Relaxed structures: YScIn2N4

Biaxial strain was applied to YScIn2N4 in the (001) plane. Positive strain is tensile. Indices refer to the conventional cell of the ordered crystal (P2/m). The atoms and the rest of the lattice relaxed, so that the only stress is the imposed one.

YScIn2N4 (P2/m), relaxed in TM (VASP):
{"group": "P2/m", "cell": {"a": 5.632, "b": 3.346, "c": 5.793, "beta": 110.01}, "sites": [["In", "1e", 0.5, 0.5, 0], ["In", "1g", 0.5, 0, 0.5], ["N", "2m", 0.2431, 0, 0.7397], ["N", "2n", 0.2469, 0.5, 0.2577], ["Sc", "1f", 0, 0.5, 0.5], ["Y", "1a", 0, 0, 0]]}

YScIn2N4 (P2/m), relaxed in LDA (SIESTA):
{"group": "P2/m", "cell": {"a": 5.565, "b": 3.316, "c": 5.74, "beta": 110.1}, "sites": [["In", "1e", 0.5, 0.5, 0], ["In", "1g", 0.5, 0, 0.5], ["N", "2m", 0.2412, 0, 0.7387], ["N", "2n", 0.2451, 0.5, 0.2578], ["Sc", "1f", 0, 0.5, 0.5], ["Y", "1a", 0, 0, 0]]}

YScIn2N4 (P2/m), -1.2% biaxial strain in the (001) plane, relaxed in r2SCAN (VASP):
{"group": "P2/m", "cell": {"a": 5.58, "b": 3.306, "c": 5.813, "beta": 109.57}, "sites": [["In", "1e", 0.5, 0.5, 0], ["In", "1g", 0.5, 0, 0.5], ["N", "2m", 0.2439, 0, 0.7398], ["N", "2n", 0.2483, 0.5, 0.2575], ["Sc", "1f", 0, 0.5, 0.5], ["Y", "1a", 0, 0, 0]]}

YScIn2N4 (P2/m), -1.2% biaxial strain in the (001) plane, relaxed in PBEsol (Quantum ESPRESSO):
{"group": "P2/m", "cell": {"a": 5.528, "b": 3.29, "c": 5.786, "beta": 109.65}, "sites": [["In", "1e", 0.5, 0.5, 0], ["In", "1g", 0.5, 0, 0.5], ["N", "2m", 0.2425, 0, 0.7389], ["N", "2n", 0.2469, 0.5, 0.2575], ["Sc", "1f", 0, 0.5, 0.5], ["Y", "1a", 0, 0, 0]]}

YScIn2N4 (P2/m), -1.2% biaxial strain in the (001) plane, relaxed in TM (VASP):
{"group": "P2/m", "cell": {"a": 5.565, "b": 3.306, "c": 5.817, "beta": 109.6}, "sites": [["In", "1e", 0.5, 0.5, 0], ["In", "1g", 0.5, 0, 0.5], ["N", "2m", 0.2429, 0, 0.7393], ["N", "2n", 0.2473, 0.5, 0.2573], ["Sc", "1f", 0, 0.5, 0.5], ["Y", "1a", 0, 0, 0]]}

YScIn2N4 (P2/m), +1.2% biaxial strain in the (001) plane, relaxed in r2SCAN (VASP):
{"group": "P2/m", "cell": {"a": 5.715, "b": 3.387, "c": 5.772, "beta": 110.33}, "sites": [["In", "1e", 0.5, 0.5, 0], ["In", "1g", 0.5, 0, 0.5], ["N", "2m", 0.2443, 0, 0.7407], ["N", "2n", 0.2474, 0.5, 0.2582], ["Sc", "1f", 0, 0.5, 0.5], ["Y", "1a", 0, 0, 0]]}

YScIn2N4 (P2/m), +1.2% biaxial strain in the (001) plane, relaxed in PBEsol (Quantum ESPRESSO):
{"group": "P2/m", "cell": {"a": 5.662, "b": 3.37, "c": 5.741, "beta": 110.45}, "sites": [["In", "1e", 0.5, 0.5, 0], ["In", "1g", 0.5, 0, 0.5], ["N", "2m", 0.243, 0, 0.74], ["N", "2n", 0.2458, 0.5, 0.2585], ["Sc", "1f", 0, 0.5, 0.5], ["Y", "1a", 0, 0, 0]]}

YScIn2N4 (P2/m), +1.2% biaxial strain in the (001) plane, relaxed in TM (VASP):
{"group": "P2/m", "cell": {"a": 5.7, "b": 3.386, "c": 5.77, "beta": 110.4}, "sites": [["In", "1e", 0.5, 0.5, 0], ["In", "1g", 0.5, 0, 0.5], ["N", "2m", 0.2433, 0, 0.7402], ["N", "2n", 0.2465, 0.5, 0.2582], ["Sc", "1f", 0, 0.5, 0.5], ["Y", "1a", 0, 0, 0]]}

YScIn2N4 (P2/m), +2.4% biaxial strain in the (001) plane, relaxed in r2SCAN (VASP):
{"group": "P2/m", "cell": {"a": 5.751, "b": 3.427, "c": 5.783, "beta": 110.7}, "sites": [["In", "1f", 0, 0.5, 0.5], ["In", "1g", 0.5, 0, 0.5], ["N", "2m", 0.2588, 0, 0.7555], ["N", "2n", 0.2585, 0.5, 0.2468], ["Sc", "1e", 0.5, 0.5, 0], ["Y", "1a", 0, 0, 0]]}

YScIn2N4 (P2/m), +2.4% biaxial strain in the (001) plane, relaxed in PBEsol (Quantum ESPRESSO):
{"group": "P2/m", "cell": {"a": 5.719, "b": 3.41, "c": 5.729, "beta": 110.83}, "sites": [["In", "1f", 0, 0.5, 0.5], ["In", "1g", 0.5, 0, 0.5], ["N", "2m", 0.2595, 0, 0.7568], ["N", "2n", 0.2589, 0.5, 0.2452], ["Sc", "1e", 0.5, 0.5, 0], ["Y", "1a", 0, 0, 0]]}

YScIn2N4 (P2/m), +2.4% biaxial strain in the (001) plane, relaxed in TM (VASP):
{"group": "P2/m", "cell": {"a": 5.746, "b": 3.426, "c": 5.768, "beta": 110.78}, "sites": [["In", "1f", 0, 0.5, 0.5], ["In", "1g", 0.5, 0, 0.5], ["N", "2m", 0.2593, 0, 0.7565], ["N", "2n", 0.2587, 0.5, 0.2459], ["Sc", "1e", 0.5, 0.5, 0], ["Y", "1a", 0, 0, 0]]}

YScIn2N4 (P2/m), +2.4% biaxial strain in the (001) plane, relaxed in LDA (SIESTA):
{"group": "P2/m", "cell": {"a": 5.693, "b": 3.395, "c": 5.698, "beta": 110.86}, "sites": [["In", "1f", 0, 0.5, 0.5], ["In", "1g", 0.5, 0, 0.5], ["N", "2m", 0.2603, 0, 0.7583], ["N", "2n", 0.2586, 0.5, 0.2441], ["Sc", "1e", 0.5, 0.5, 0], ["Y", "1a", 0, 0, 0]]}

YScIn2N4 (P2/m), +2.4% biaxial strain in the (001) plane, other dimensions held, relaxed in r2SCAN (VASP):
{"group": "P2/m", "cell": {"a": 5.783, "b": 3.427, "c": 5.809, "beta": 110.4}, "sites": [["In", "1e", 0.5, 0.5, 0], ["In", "1g", 0.5, 0, 0.5], ["N", "2m", 0.2443, 0, 0.7409], ["N", "2n", 0.2467, 0.5, 0.2581], ["Sc", "1f", 0, 0.5, 0.5], ["Y", "1a", 0, 0, 0]]}

YScIn2N4 (P2/m), +2.4% biaxial strain in the (001) plane, other dimensions held, relaxed in PBEsol (Quantum ESPRESSO):
{"group": "P2/m", "cell": {"a": 5.729, "b": 3.41, "c": 5.78, "beta": 110.5}, "sites": [["In", "1e", 0.5, 0.5, 0], ["In", "1g", 0.5, 0, 0.5], ["N", "2m", 0.2429, 0, 0.7401], ["N", "2n", 0.2451, 0.5, 0.2584], ["Sc", "1f", 0, 0.5, 0.5], ["Y", "1a", 0, 0, 0]]}

YScIn2N4 (P2/m), +2.4% biaxial strain in the (001) plane, other dimensions held, relaxed in TM (VASP):
{"group": "P2/m", "cell": {"a": 5.768, "b": 3.426, "c": 5.81, "beta": 110.46}, "sites": [["In", "1e", 0.5, 0.5, 0], ["In", "1g", 0.5, 0, 0.5], ["N", "2m", 0.2433, 0, 0.7403], ["N", "2n", 0.2458, 0.5, 0.2582], ["Sc", "1f", 0, 0.5, 0.5], ["Y", "1a", 0, 0, 0]]}
